Crystal record: Hf2CO (P-3m1)

This crystal was built from Hf2CN (P-3m1; itself made from HfN by substitution) by replacing N by O.

Method
Our DFT code relaxed the cell in PBEsol, with our DFT code's soft PAW datasets, plane waves to 420 eV, Gaussian smearing of 0.1 eV. A copy was also relaxed with the machine-learned potential SevenNet-0.

Computing times, on virtual CPUs of a shared Intel Xeon (Granite Rapids) server
Method | k-points | One run
PBEsol (our DFT code) | 14×14×7 | 27 s on 1 CPU
r2SCAN (our DFT code) | 14×14×7 | 48 s on 1 CPU
SevenNet-0 | n/a | under 1 s on 1 CPU
One run is the wall time to compute the 4-atom cell from scratch, at fixed geometry with those k-points, plus any analysis of its bands, orbitals and charges, which differs between methods.

The formation energy's elemental references include diamond-cubic C. The plasma energy is the unscreened one, from the bands' slopes on the Fermi surface, which was sampled on a fine grid of its own, and not on the k-mesh. It is not the plasmon's energy, which is shifted by transitions between bands. Among metals that have been measured, Drude fits to optical data mostly come within 10% of such values for simple and noble metals. They are up to about 40% lower for transition metals and their compounds, and lower still for strongly correlated ones. The mean over directions is a root mean square. Spin-orbit coupling can matter with Hf: in tests on metals with 5d elements, it lowered the plasma energy by 5% typically and 17% at most. The resistivity is only the part that phonons cause in a perfect, ordered crystal, by the Boltzmann equation with harmonic phonons and no thermal expansion. In tests, half of 39 compounds measured 1.2 to 2 times PBEsol's, in part from their defects. A third measured more, carbides often several times as much, and a few somewhat less. Oxides are less sure: PBEsol's is a quarter of a clean crystal's in IrO₂, and too high in RuO₂. Spin-orbit coupling is left out, and can matter with Hf: in tests with Ta, W, Re, Ir and Pt, leaving it out put the resistivity 4 to 36% low. The mean over directions is the inverse of the mean conductivity, and is near a polycrystal's value.

Structure
The crystal is trigonal (P-3m1). Its primitive cell in fractional coordinates:
a, b, c = 3.158, 3.158, 5.533 Å; α, β, γ = 90°, 90°, 120°
C 0 0 0
O 0 0 0.5
Hf 0.6667 0.3333 0.768
Hf 0.3333 0.6667 0.232

Properties
Property | Method and value
Formation energy (eV/atom) | PBEsol gives −1.769, SevenNet-0 gives −1.752
Volume per atom (Å³) | PBEsol gives 11.95, SevenNet-0 gives 12.29
Resistivity from phonons at 300 K (mean over directions), in μΩ cm | PBEsol gives 42.8
Drude plasma energy (mean over directions), in eV | PBEsol gives 3.44

It has no band gap in PBEsol, and the states at the Fermi level are mainly Hf d. In VASP, PBEsol gives a Drude plasma energy (mean over directions) of 3.56 eV.

Stability
At 0 K, PBEsol finds no imaginary vibration in a supercell of 72 atoms, though SevenNet-0 finds it unstable, with imaginary vibration in a supercell of 16 atoms (down to 71i cm⁻¹).